Relaxed structures: TiNbCu3

Biaxial strain was applied to TiNbCu3 in the (001) plane. Positive strain is tensile. The atoms and the rest of the lattice relaxed, so that the only stress is the imposed one.

TiNbCu3 (I4mm), +0.5% biaxial strain in the (001) plane, spin-polarized, relaxed in PBEsol (VASP):
{"group": "I4mm", "cell": {"a": 3.09, "c": 14.344}, "sites": [["Cu", "2a", 0, 0, 0.0111], ["Cu", "2a", 0, 0, 0.2028], ["Cu", "2a", 0, 0, 0.7876], ["Nb", "2a", 0, 0, 0.3947], ["Ti", "2a", 0, 0, 0.6038]]}

TiNbCu3 (I4mm), +1% biaxial strain in the (001) plane, spin-polarized, relaxed in PBEsol (VASP):
{"group": "I4mm", "cell": {"a": 3.105, "c": 14.25}, "sites": [["Cu", "2a", 0, 0, 0.011], ["Cu", "2a", 0, 0, 0.2027], ["Cu", "2a", 0, 0, 0.7879], ["Nb", "2a", 0, 0, 0.3948], ["Ti", "2a", 0, 0, 0.6036]]}

TiNbCu3 (I4mm), +1.5% biaxial strain in the (001) plane, spin-polarized, relaxed in PBEsol (VASP):
{"group": "I4mm", "cell": {"a": 3.121, "c": 14.161}, "sites": [["Cu", "2a", 0, 0, 0.0108], ["Cu", "2a", 0, 0, 0.2027], ["Cu", "2a", 0, 0, 0.7883], ["Nb", "2a", 0, 0, 0.3948], ["Ti", "2a", 0, 0, 0.6034]]}

TiNbCu3 (I4mm), +1.5% biaxial strain in the (001) plane, other dimensions held, spin-polarized, relaxed in PBEsol (VASP):
{"group": "I4mm", "cell": {"a": 3.121, "c": 14.442}, "sites": [["Cu", "2a", 0, 0, 0.0109], ["Cu", "2a", 0, 0, 0.2028], ["Cu", "2a", 0, 0, 0.7879], ["Nb", "2a", 0, 0, 0.3946], ["Ti", "2a", 0, 0, 0.6037]]}
